Cubic BeMg3S4 from first principles

This crystal was built from BeZn3S4 (P-43m) by replacing Zn by Mg.

Method
The geometry is from r2SCAN (our DFT code, 500 eV cutoff) under symmetry constraints. Single-point runs followed with the hybrid HSE06 (our DFT code). Values from PBEsol (VASP) and the machine-learned potential PET-OMat-S+D3(BJ) follow a separate relaxation.

Computing times, on virtual CPUs of a shared AMD EPYC server
Method | k-points | One run
r2SCAN (our DFT code) | 5×5×5 | 35 s on 1 CPU
PBEsol (VASP) | 5×5×5 | not given
r2SCAN+D4 (our DFT code) | 5×5×5 | 14 s on 1 CPU
M06-SX (VASP) | 3×3×3 | not given
HSE06 (our DFT code) | 3×3×3 | 29 s on 1 CPU
HSE06+BSE (VASP) | 7×7×7 | not given
PET-OMat-S+D3(BJ) | n/a | under 1 s on 1 CPU
One run is the wall time to compute the 8-atom cell from scratch, at fixed geometry with those k-points, plus any analysis of its bands, orbitals and charges, which differs between methods. The time of a method with +BSE in its name includes its semilocal bands and screening, but not the run whose gap it borrows.

The formation energy's elemental references include the S8 molecule.

Properties
Property | Method and value
Band gap (eV) | r2SCAN gives 4.17, HSE06 gives 4.62, PBEsol gives 3.44
Formation energy (eV/atom) | r2SCAN gives −1.504, PBEsol gives −1.284, PET-OMat-S+D3(BJ) gives −1.367
Volume per atom (Å³) | r2SCAN gives 20.40, PBEsol gives 20.19, PET-OMat-S+D3(BJ) gives 19.93
Mean static permittivity | r2SCAN gives 6.9, PBEsol gives 7.2
Bulk modulus (GPa) | PBEsol gives 66, PET-OMat-S+D3(BJ) gives 68
Harmonic-mean electron mass (m_e) | r2SCAN gives 0.425, PBEsol gives 0.270
Long-wavelength refractive index | r2SCAN gives 2.01, PBEsol gives 2.11
Shear modulus (GPa) | PBEsol gives 24, PET-OMat-S+D3(BJ) gives 25

In r2SCAN the gap is direct; the valence edge is mainly S p. Excitons were added by the Bethe-Salpeter equation (HSE06+BSE, in VASP), on PBEsol bands moved rigidly to the gap of HSE06. The equation's k-mesh and limited bands can put its refractive index 5% off, or 10% near the absorption edge. HSE06's gap is often 1 to 3 eV too narrow in a wide-gap crystal, and about 1 eV in a thin film, which puts the excitons too low by as much, and an index up to 15% too high. In HSE06+BSE, the mean refractive index at 589 nm is 2.27.

Stability
At 0 K, r2SCAN finds no imaginary vibration at the zone centre.

Structure
data_BeMg3S4
_symmetry_space_group_name_H-M 'P-43m'
_symmetry_Int_Tables_number 215
_cell_length_a 5.465
_cell_length_b 5.465
_cell_length_c 5.465
_cell_angle_alpha 90
_cell_angle_beta 90
_cell_angle_gamma 90
loop_
_atom_site_label
_atom_site_fract_x
_atom_site_fract_y
_atom_site_fract_z
Be1 0 0 0
S1 0.2292 0.2292 0.2292
Mg1 0 0.5 0.5

Mg has 4 S at 2.44 Å; Be has 4 S at 2.17 Å.